Relaxed structures: In3GaP4

In strained In3GaP4, one Ga atom in 4 was replaced by Sn or Pb. All runs used one cell of 32 atoms, in which the atoms and the lattice normal to the strained plane relaxed.

In3GaP4 (Amm2), under -0.75% of biaxial strain in the (001) plane, relaxed in PBEsol (VASP):
{"group": "Amm2", "cell": {"a": 4.048, "b": 8.1, "c": 11.638}, "sites": [["Ga", "2a", 0, 0, 0.4997], ["In", "2a", 0, 0, 0.9994], ["In", "4e", 0.5, 0.2487, 0.7501], ["P", "2b", 0.5, 0, 0.1252], ["P", "2b", 0.5, 0, 0.6146], ["P", "4d", 0, 0.2393, 0.3804]]}

Sn substituting for Ga in In3GaP4 (Amm2), under -0.75% of biaxial strain in the (001) plane, 1 in 4, relaxed in PBEsol (VASP):
{"group": "Imm2", "cell": {"a": 8.1, "b": 16.191, "c": 11.815}, "sites": [["Ga", "2b", 0, 0.5, 0.4988], ["Ga", "4d", 0, 0.2511, 0.4992], ["In", "2a", 0, 0, 0.9994], ["In", "2b", 0, 0.5, 0.0027], ["In", "4d", 0, 0.2502, 0.9994], ["In", "8e", 0.2451, 0.373, 0.7456], ["In", "8e", 0.2479, 0.3735, 0.2544], ["P", "4c", 0.2395, 0.5, 0.3806], ["P", "4c", 0.2444, 0.5, 0.8711], ["P", "4d", 0, 0.1251, 0.1248], ["P", "4d", 0, 0.1343, 0.6247], ["P", "4d", 0, 0.3745, 0.1265], ["P", "4d", 0, 0.375, 0.6099], ["P", "8e", 0.2388, 0.2479, 0.3816], ["Sn", "2a", 0, 0, 0.5007]]}

Pb substituting for Ga in In3GaP4 (Amm2), under -0.75% of biaxial strain in the (001) plane, 1 in 4, relaxed in PBEsol (VASP):
{"group": "Imm2", "cell": {"a": 8.1, "b": 16.191, "c": 11.852}, "sites": [["Ga", "2b", 0, 0.5, 0.4978], ["Ga", "4d", 0, 0.2509, 0.4998], ["In", "2a", 0, 0, 0.9995], ["In", "2b", 0, 0.5, 0.0028], ["In", "4d", 0, 0.2507, 0.9995], ["In", "8e", 0.244, 0.3727, 0.744], ["In", "8e", 0.2468, 0.3725, 0.2559], ["P", "4c", 0.2362, 0.5, 0.8661], ["P", "4c", 0.2399, 0.5, 0.3803], ["P", "4d", 0, 0.1253, 0.1243], ["P", "4d", 0, 0.1389, 0.6302], ["P", "4d", 0, 0.3747, 0.127], ["P", "4d", 0, 0.375, 0.6078], ["P", "8e", 0.2382, 0.2468, 0.3824], ["Pb", "2a", 0, 0, 0.5008]]}
